Cr5ZnAs3 (P-3c1)

The starting structure is that of Zr5ZnSb3 (P63/mcm), with Zr replaced by Cr, and Sb replaced by As.

Method
VASP relaxed the atoms and the lattice in PBE, with PBE PAW potentials (Cr_pv, Zn, As), a 520 eV cutoff, Gaussian smearing of 0.1 eV and 4×4×5 k-points along the computed cell's own vectors. The spins are collinear and spin–orbit coupling is left out, so no moment has an orbital part. An atom's moment is the part within a sphere round it, so the atoms' moments needn't add up to the cell's. In a test, such moments on V to Ni lay typically 0.2 to 0.4 μB from measured ordered moments. In a test, a search of spin orders like the one below ended with antiparallel spins for three in four known antiferromagnets, and with parallel ones for seven in eight ferromagnets.

Computing times, on virtual CPUs of a shared Intel Xeon server
Method | k-points | Work | Runs | Total CPU time
PBE (VASP) | 4×4×5 | 1 cell of 18 atoms, relaxed | 10 | 7.1 h
A total includes any relaxation, mostly from another method's geometry, and further runs for band edges, spin states, other properties or references, whose cells and meshes can differ.

The relaxed crystal lies within 0.1 Å of the higher symmetry P63/mcm. In a test of crystals so near a higher symmetry, about one in twenty had stopped over 1 meV per atom short of its minimum. The PBE formation energy is against the pure elements, each relaxed by the same method, and has no fitted corrections. In a test on known compounds, such values lay typically 0.05 eV per atom from measured enthalpies, and over 0.18 in one case of ten.

Structure
The crystal is trigonal (P-3c1). Its 18-atom cell in fractional coordinates:
a, b, c = 7.54, 7.54, 5.005 Å; α, β, γ = 90°, 90°, 120°
Cr 0.2953 0.2953 0.75
Cr 0.3333 0.6667 0.5087
Cr 0.2953 0 0.25
Cr 0.7047 0 0.75
Cr 0 0.7047 0.75
Cr 0 0.2953 0.25
Cr 0.7047 0.7047 0.25
Cr 0.3333 0.6667 0.0087
Cr 0.6667 0.3333 0.4913
Cr 0.6667 0.3333 0.9913
Zn 0 0 0.5
Zn 0 0 0
As 0 0.3755 0.75
As 0 0.6245 0.25
As 0.3755 0.3755 0.25
As 0.3755 0 0.75
As 0.6245 0.6245 0.75
As 0.6245 0 0.25

Spin moments in μB, in the same order of atoms:
PBE: 1.98 2.34 −1.98 1.98 1.98 −1.98 −1.98 −2.34 −2.34 2.34 0.00 0.00 0.00 0.00 0.00 0.00 0.00 0.00

Results
Property | Method and value
Net spin moment of the 18-atom cell | PBE gives 0.00 μB
Formation energy | PBE gives 0.080 eV/atom
Volume | PBE gives 13.69 Å³ per atom

In PBE the state given has antiparallel spins that cancel, and no gap or one of under 0.1 eV. Its spins started with sizes of 3 μB on Cr. The crystal was first relaxed from a start with parallel spins, and two other patterns of signs were then tried at that geometry. The lower lay 6 meV per atom of Cr below the first state, so it was relaxed in its turn and is the one given. The first had parallel spins, with a net moment of 15.79 μB for this cell. So small a difference leaves the true order open. The relaxation kept the symmetry of the atoms and their starting spins. Any distortions of under 0.02 Å were then averaged out. The crystal started in the space group P63/mcm and ended in P-3c1. That change may belong to this one state at 0 K, and need not be seen in a sample.

As the formation energy is positive, the crystal is unstable against its elements in this method.